Crystal record: Ag4SbSe4 (C2/m)

The starting structure is a calculated one from the Alexandria database (agm006031377).

Structure relaxed by PBEsol in our DFT code. Also run on that structure: the hybrid HSE06 (our DFT code).

Computing times, on virtual CPUs of a shared AMD EPYC server
Method | k-points | One run
PBEsol (our DFT code) | 8×8×8 | 67 s on 2 CPUs
r2SCAN (VASP) | 8×8×8 | not given
rMS-RPBEl (VASP) | 8×8×8 | not given
HSE06 (our DFT code) | 8×8×8 | 90 s on 16 CPUs
One run is the wall time to compute the 9-atom cell from scratch, at fixed geometry with those k-points, plus any analysis of its bands, orbitals and charges, which differs between methods.

HSE06 tends to make a metal's bands too wide and its moments too large, so a GGA is often nearer to measurement. The density of states is a broadened average over interpolated bands, and can be 20% or more from the value at the Fermi level itself.

The crystal is monoclinic (C2/m). Its primitive cell in extended XYZ format, in Å:
9
Lattice="0 -3.9485 0 -6.4859 1.9742 0.2015 -0.3643 1.9742 -8.0927" pbc="T T T"
Se -5.296 0 -5.48
Se -1.554 0 -2.411
Se -2.142 0 -7.034
Se -4.708 0 -0.857
Ag -3.1 -1.974 -1.664
Ag -3.75 1.974 -6.227
Ag -6.08 0 -3.026
Ag -0.771 0 -4.865
Sb 0 0 0

Property | Method and value
Formation energy (eV/atom) | PBEsol gives −0.050
Volume per atom (Å³) | PBEsol gives 23.06
Bulk modulus (GPa) | PBEsol gives 40
Density of states at E_F (states/eV per atom) | PBEsol gives 0.29, HSE06 gives 0.21
Shear modulus (GPa) | PBEsol gives 13
Debye temperature from elasticity (K) | PBEsol gives 161
Highest phonon at Γ (cm⁻¹) | PBEsol gives 191

It has no band gap in PBEsol. It has none in HSE06 either. With 10×10×10 k-points in place of 8×8×8, PBEsol gives a density of states at E_F of 0.32 states/eV per atom. The machine-learned potential SevenNet-0 has no result, as it relaxes the parent to another structure.

At 0 K, PBEsol finds no imaginary vibration at the zone centre.